Relaxed structures: MgZnSSe

The amount of P in MgZnSSe was varied, by putting it in place of one Se atom (next to 4 Zn) in cells of 36 and 24 atoms. In each cell the atoms and the lattice relaxed.

P substituting for Se (next to 4 Zn) in MgZnSSe (Cm), 11.1% P, spin-polarized, relaxed in r2SCAN:
36
Lattice="-7.4039 5.9675 -0.0015 7.4039 5.9675 0.0015 2.5548 0 -9.2073" pbc="T T T"
Zn -0.972 5.968 -8.633
Zn 6.432 7.956 -8.632
Zn 6.492 3.978 -8.527
Zn 3.139 1.979 -8.199
Zn 3.139 5.978 -8.199
Zn 2.998 9.946 -8.149
S 4.302 3.978 -7.625
S -3.094 5.959 -7.635
S 4.31 7.965 -7.634
P 0.924 9.946 -7.057
Se 0.914 1.969 -7.042
Se 0.914 5.988 -7.042
Zn 8.075 5.868 -5.672
Zn 0.671 8.056 -5.674
Zn 0.691 3.978 -5.625
Mg 4.82 3.978 -5.222
Mg -2.592 5.97 -5.235
Mg 4.812 7.954 -5.234
S -1.359 3.978 -4.501
S 6.042 5.971 -4.489
S -1.362 7.953 -4.49
Se -4.88 5.964 -4.06
Se 2.524 7.961 -4.058
Se 2.536 3.978 -4.042
Mg 2.287 1.988 -2.504
Mg 2.287 5.969 -2.504
Mg 2.292 9.946 -2.506
Mg -0.996 3.978 -2.053
Mg 6.406 5.956 -2.043
Mg -0.998 7.968 -2.044
S 0.185 1.987 -1.307
S 0.185 5.97 -1.307
S 0.199 9.946 -1.304
Se -3.235 3.978 -0.809
Se 4.162 5.952 -0.788
Se -3.242 7.972 -0.79

P substituting for Se (next to 4 Zn) in MgZnSSe (Cm), 11.1% P, spin-polarized, relaxed in PBEsol (doubtful):
36
Lattice="-7.372 5.9197 -0.0102 7.372 5.9197 0.0102 2.5329 0 -9.201" pbc="T T T"
Zn -0.984 5.927 -8.625
Zn 6.388 7.886 -8.615
Zn 6.463 3.946 -8.507
Zn 3.11 1.966 -8.188
Zn 3.11 5.927 -8.188
Zn 2.965 9.866 -8.138
S 4.27 3.946 -7.628
S -3.098 5.909 -7.645
S 4.274 7.903 -7.635
P 0.9 9.866 -7.06
Se 0.895 1.946 -7.04
Se 0.895 5.947 -7.04
Zn 8.036 5.803 -5.656
Zn 0.664 8.01 -5.667
Zn 0.681 3.946 -5.631
Mg -2.582 5.924 -5.251
Mg 4.808 3.946 -5.235
Mg 4.79 7.889 -5.241
S -1.348 3.946 -4.502
S 6.024 5.925 -4.475
S -1.348 7.888 -4.486
Se 2.519 3.946 -4.061
Se -4.866 5.919 -4.077
Se 2.506 7.894 -4.067
Mg 2.272 1.974 -2.496
Mg 2.272 5.919 -2.496
Mg 2.286 9.866 -2.495
Mg -0.99 3.946 -2.06
Mg 6.377 5.906 -2.035
Mg -0.995 7.906 -2.045
S 0.182 1.971 -1.286
S 0.182 5.922 -1.286
S 0.204 9.866 -1.284
Se -3.218 3.946 -0.797
Se 4.139 5.902 -0.779
Se -3.233 7.911 -0.79

P substituting for Se (next to 4 Zn) in MgZnSSe (Cm), 16.7% P, relaxed in r2SCAN:
24
Lattice="-7.4137 -1.9775 -0.0052 -0.0086 -7.8779 -0.011 -2.5607 -3.9291 9.2426" pbc="T T T"
Zn -3.532 -1.966 0.57
Zn -3.472 -5.921 0.668
Zn -6.975 -7.881 1.045
Zn -6.822 -3.95 1.009
S -5.658 -9.844 1.57
S -5.654 -5.927 1.578
P -1.644 -5.904 2.126
Se -1.648 -1.965 2.172
Zn -1.894 -7.764 3.553
Zn -1.89 -4.055 3.559
Mg -5.156 -9.843 3.97
Mg -5.167 -5.908 3.98
S -3.918 -7.876 4.735
S -3.918 -3.94 4.739
Se -7.449 -9.84 5.139
Se -7.453 -5.914 5.159
Mg -7.7 -11.813 6.708
Mg -7.683 -7.886 6.729
Mg -3.565 -7.874 7.183
Mg -3.558 -3.923 7.185
S -2.362 -9.839 7.93
S -2.366 -5.901 7.94
Se -5.816 -11.792 8.413
Se -5.806 -7.884 8.435

P substituting for Se (next to 4 Zn) in MgZnSSe (Cm), 16.7% P, relaxed in PBEsol:
24
Lattice="-7.3795 -1.9665 -0.0096 -0.0094 -7.8309 -0.0113 -2.5438 -3.9055 9.2175" pbc="T T T"
Zn -3.521 -1.956 0.572
Zn -3.464 -5.883 0.672
Zn -6.945 -7.828 1.042
Zn -6.798 -3.925 1.01
S -5.642 -9.784 1.552
S -5.637 -5.893 1.56
P -1.641 -5.869 2.116
Se -1.645 -1.957 2.166
Zn -1.887 -7.719 3.534
Zn -1.884 -4.033 3.545
Mg -5.125 -9.785 3.943
Mg -5.132 -5.874 3.954
S -3.888 -7.831 4.721
S -3.889 -3.916 4.726
Se -7.417 -9.783 5.104
Se -7.419 -5.881 5.124
Mg -7.656 -11.745 6.69
Mg -7.642 -7.841 6.709
Mg -3.54 -7.827 7.161
Mg -3.533 -3.898 7.167
S -2.34 -9.779 7.927
S -2.348 -5.866 7.937
Se -5.782 -11.719 8.402
Se -5.773 -7.839 8.421
